Relaxed structures: RuCoPtSi6

Biaxial strain was applied to RuCoPtSi6 in the (100) plane. Positive strain is tensile. Indices refer to the conventional cell of the ordered crystal (Imm2). The atoms and the rest of the lattice relaxed, so that the only stress is the imposed one.

RuCoPtSi6 (Imm2), relaxed in PBE (VASP):
{"group": "Imm2", "cell": {"a": 3.856, "b": 6.185, "c": 10.953}, "sites": [["Co", "2a", 0, 0, 0.3315], ["Pt", "2a", 0, 0, 0.9834], ["Ru", "2a", 0, 0, 0.6849], ["Si", "4d", 0, 0.2264, 0.4992], ["Si", "4d", 0, 0.2467, 0.1713], ["Si", "4d", 0, 0.2955, 0.8295]]}

RuCoPtSi6 (Imm2), relaxed in LAK (VASP):
{"group": "Imm2", "cell": {"a": 3.807, "b": 6.246, "c": 10.845}, "sites": [["Co", "2a", 0, 0, 0.3319], ["Pt", "2a", 0, 0, 0.9814], ["Ru", "2a", 0, 0, 0.6867], ["Si", "4d", 0, 0.2245, 0.4997], ["Si", "4d", 0, 0.2427, 0.1703], ["Si", "4d", 0, 0.2969, 0.83]]}

RuCoPtSi6 (Imm2), -0.75% biaxial strain in the (100) plane, relaxed in PBE (VASP):
{"group": "Imm2", "cell": {"a": 3.884, "b": 6.135, "c": 10.875}, "sites": [["Co", "2a", 0, 0, 0.3315], ["Pt", "2a", 0, 0, 0.9831], ["Ru", "2a", 0, 0, 0.6853], ["Si", "4d", 0, 0.2281, 0.4993], ["Si", "4d", 0, 0.2486, 0.1713], ["Si", "4d", 0, 0.2972, 0.8294]]}

RuCoPtSi6 (Imm2), -0.75% biaxial strain in the (100) plane, relaxed in LAK (VASP):
{"group": "Imm2", "cell": {"a": 3.832, "b": 6.198, "c": 10.768}, "sites": [["Co", "2a", 0, 0, 0.3319], ["Pt", "2a", 0, 0, 0.9813], ["Ru", "2a", 0, 0, 0.6869], ["Si", "4d", 0, 0.226, 0.4997], ["Si", "4d", 0, 0.2443, 0.1703], ["Si", "4d", 0, 0.2983, 0.8299]]}

RuCoPtSi6 (Imm2), -0.75% biaxial strain in the (100) plane, relaxed in PBEsol (SIESTA):
{"group": "Imm2", "cell": {"a": 3.869, "b": 6.118, "c": 10.779}, "sites": [["Co", "2a", 0, 0, 0.3315], ["Pt", "2a", 0, 0, 0.9819], ["Ru", "2a", 0, 0, 0.6863], ["Si", "4d", 0, 0.229, 0.4993], ["Si", "4d", 0, 0.2488, 0.1712], ["Si", "4d", 0, 0.2981, 0.8296]]}

RuCoPtSi6 (Imm2), +0.75% biaxial strain in the (100) plane, relaxed in PBE (VASP):
{"group": "Imm2", "cell": {"a": 3.832, "b": 6.228, "c": 11.04}, "sites": [["Co", "2a", 0, 0, 0.3315], ["Pt", "2a", 0, 0, 0.9838], ["Ru", "2a", 0, 0, 0.6845], ["Si", "4d", 0, 0.225, 0.4992], ["Si", "4d", 0, 0.2453, 0.1713], ["Si", "4d", 0, 0.294, 0.8296]]}

RuCoPtSi6 (Imm2), +0.75% biaxial strain in the (100) plane, relaxed in LAK (VASP):
{"group": "Imm2", "cell": {"a": 3.784, "b": 6.292, "c": 10.931}, "sites": [["Co", "2a", 0, 0, 0.332], ["Pt", "2a", 0, 0, 0.9816], ["Ru", "2a", 0, 0, 0.6864], ["Si", "4d", 0, 0.2232, 0.4997], ["Si", "4d", 0, 0.2413, 0.1703], ["Si", "4d", 0, 0.2954, 0.83]]}

RuCoPtSi6 (Imm2), +0.75% biaxial strain in the (100) plane, relaxed in PBEsol (SIESTA):
{"group": "Imm2", "cell": {"a": 3.816, "b": 6.211, "c": 10.942}, "sites": [["Co", "2a", 0, 0, 0.3315], ["Pt", "2a", 0, 0, 0.9824], ["Ru", "2a", 0, 0, 0.6858], ["Si", "4d", 0, 0.2255, 0.4993], ["Si", "4d", 0, 0.2451, 0.1711], ["Si", "4d", 0, 0.2952, 0.8297]]}

RuCoPtSi6 (Imm2), +1.5% biaxial strain in the (100) plane, relaxed in PBE (VASP):
{"group": "Imm2", "cell": {"a": 3.808, "b": 6.274, "c": 11.122}, "sites": [["Co", "2a", 0, 0, 0.3315], ["Pt", "2a", 0, 0, 0.9843], ["Ru", "2a", 0, 0, 0.684], ["Si", "4d", 0, 0.2237, 0.4991], ["Si", "4d", 0, 0.2441, 0.1714], ["Si", "4d", 0, 0.2925, 0.8296]]}

RuCoPtSi6 (Imm2), +1.5% biaxial strain in the (100) plane, relaxed in LAK (VASP):
{"group": "Imm2", "cell": {"a": 3.764, "b": 6.339, "c": 11.013}, "sites": [["Co", "2a", 0, 0, 0.3319], ["Pt", "2a", 0, 0, 0.9819], ["Ru", "2a", 0, 0, 0.686], ["Si", "4d", 0, 0.2221, 0.4996], ["Si", "4d", 0, 0.2403, 0.1704], ["Si", "4d", 0, 0.294, 0.8301]]}

RuCoPtSi6 (Imm2), +1.5% biaxial strain in the (100) plane, relaxed in PBEsol (SIESTA):
{"group": "Imm2", "cell": {"a": 3.792, "b": 6.257, "c": 11.024}, "sites": [["Co", "2a", 0, 0, 0.3316], ["Pt", "2a", 0, 0, 0.9826], ["Ru", "2a", 0, 0, 0.6854], ["Si", "4d", 0, 0.2241, 0.4992], ["Si", "4d", 0, 0.2437, 0.1711], ["Si", "4d", 0, 0.2937, 0.8298]]}

RuCoPtSi6 (Imm2), +1.5% biaxial strain in the (100) plane, other dimensions held, relaxed in PBE (VASP):
{"group": "Imm2", "cell": {"a": 3.856, "b": 6.274, "c": 11.122}, "sites": [["Co", "2a", 0, 0, 0.3315], ["Pt", "2a", 0, 0, 0.9842], ["Ru", "2a", 0, 0, 0.6841], ["Si", "4d", 0, 0.2246, 0.4991], ["Si", "4d", 0, 0.2456, 0.1716], ["Si", "4d", 0, 0.2934, 0.8294]]}

RuCoPtSi6 (Imm2), +1.5% biaxial strain in the (100) plane, other dimensions held, relaxed in LAK (VASP):
{"group": "Imm2", "cell": {"a": 3.807, "b": 6.339, "c": 11.013}, "sites": [["Co", "2a", 0, 0, 0.3319], ["Pt", "2a", 0, 0, 0.982], ["Ru", "2a", 0, 0, 0.686], ["Si", "4d", 0, 0.2228, 0.4996], ["Si", "4d", 0, 0.2416, 0.1705], ["Si", "4d", 0, 0.2947, 0.8299]]}

RuCoPtSi6 (Imm2), +1.5% biaxial strain in the (100) plane, other dimensions held, relaxed in PBEsol (SIESTA):
{"group": "Imm2", "cell": {"a": 3.842, "b": 6.257, "c": 11.024}, "sites": [["Co", "2a", 0, 0, 0.3315], ["Pt", "2a", 0, 0, 0.9828], ["Ru", "2a", 0, 0, 0.6854], ["Si", "4d", 0, 0.2253, 0.4991], ["Si", "4d", 0, 0.2454, 0.1713], ["Si", "4d", 0, 0.2946, 0.8297]]}
